BaHfO2Cl2 (P4mm)

The starting structure is that of LaOI (P4/nmm), with I replaced by Cl and La replaced by equal parts of Ba and Hf in one ordered arrangement.

How was it computed?
The geometry is from PBEsol (VASP, 520 eV cutoff) under symmetry constraints. Single-point runs followed with MS2 (VASP).

Computing times, on virtual CPUs of a shared server
Method | k-points | One run
PBEsol (VASP) | 10×10×5 | 2.6 min on 1 CPU
MS2 (VASP) | 10×10×5 | 4 min on 2 CPUs
One run is the wall time to compute the 6-atom cell from scratch, at fixed geometry with those k-points, plus any analysis of its bands, orbitals and charges, which differs between methods.

A machine-learned potential finds that this structure, once disturbed, distorts and gains at least 175 meV per atom.

Where are the atoms?
The crystal is tetragonal, P4mm (No. 99), with a = 3.754 Å, c = 7.972 Å. Its sites are O 2c (0, 1/2, 0.959); Cl 1b (1/2, 1/2, 0.656), 1a (0, 0, 0.375); Ba 1b (1/2, 1/2, 0.193); Hf 1a (0, 0, 0.858). Hf has 4 Cl at 3.10 and 4 O at 2.04 Å.

What does the calculation predict?
Method | Band gap (eV) | Formation energy (eV/atom) | Volume per atom (Å³) | Harmonic-mean electron mass (m_e)
PBEsol | 2.00 | −2.699 | 18.72 | 0.757
MS2 | 2.24 | n/a | n/a | n/a

In PBEsol the gap is direct; the valence edge is mainly O p; the conduction edge is mainly Hf d. The machine-learned potential MACE-MPA-0 has no result, as it relaxes the crystal to another structure.